Relaxed structures: V4CrCo3

Biaxial strain was applied to V4CrCo3 in the (001) plane. Positive strain is tensile. The atoms and the rest of the lattice relaxed, so that the only stress is the imposed one.

V4CrCo3 (P4/mmm), -2% biaxial strain in the (001) plane, spin-polarized, relaxed in PBEsol (VASP):
{"group": "P4/mmm", "cell": {"a": 2.809, "c": 11.647}, "sites": [["Co", "1d", 0.5, 0.5, 0.5], ["Co", "2h", 0.5, 0.5, 0.2476], ["Cr", "1c", 0.5, 0.5, 0], ["V", "2g", 0, 0, 0.1208], ["V", "2g", 0, 0, 0.3741]]}

V4CrCo3 (P4/mmm), -1% biaxial strain in the (001) plane, spin-polarized, relaxed in PBEsol (VASP):
{"group": "P4/mmm", "cell": {"a": 2.838, "c": 11.5}, "sites": [["Co", "1d", 0.5, 0.5, 0.5], ["Co", "2h", 0.5, 0.5, 0.2489], ["Cr", "1c", 0.5, 0.5, 0], ["V", "2g", 0, 0, 0.1215], ["V", "2g", 0, 0, 0.3747]]}

V4CrCo3 (P4/mmm), +1% biaxial strain in the (001) plane, spin-polarized, relaxed in PBEsol (VASP):
{"group": "P4/mmm", "cell": {"a": 2.895, "c": 11.244}, "sites": [["Co", "1d", 0.5, 0.5, 0.5], ["Co", "2h", 0.5, 0.5, 0.251], ["Cr", "1c", 0.5, 0.5, 0], ["V", "2g", 0, 0, 0.1226], ["V", "2g", 0, 0, 0.3755]]}

V4CrCo3 (P4/mmm), +2% biaxial strain in the (001) plane, spin-polarized, relaxed in PBEsol (VASP):
{"group": "P4/mmm", "cell": {"a": 2.924, "c": 11.115}, "sites": [["Co", "1d", 0.5, 0.5, 0.5], ["Co", "2h", 0.5, 0.5, 0.2521], ["Cr", "1c", 0.5, 0.5, 0], ["V", "2g", 0, 0, 0.1231], ["V", "2g", 0, 0, 0.3759]]}

V4CrCo3 (P4/mmm), +2% biaxial strain in the (001) plane, other dimensions held, spin-polarized, relaxed in PBEsol (VASP):
{"group": "P4/mmm", "cell": {"a": 2.924, "c": 11.368}, "sites": [["Co", "1d", 0.5, 0.5, 0.5], ["Co", "2h", 0.5, 0.5, 0.2508], ["Cr", "1c", 0.5, 0.5, 0], ["V", "2g", 0, 0, 0.1223], ["V", "2g", 0, 0, 0.3754]]}
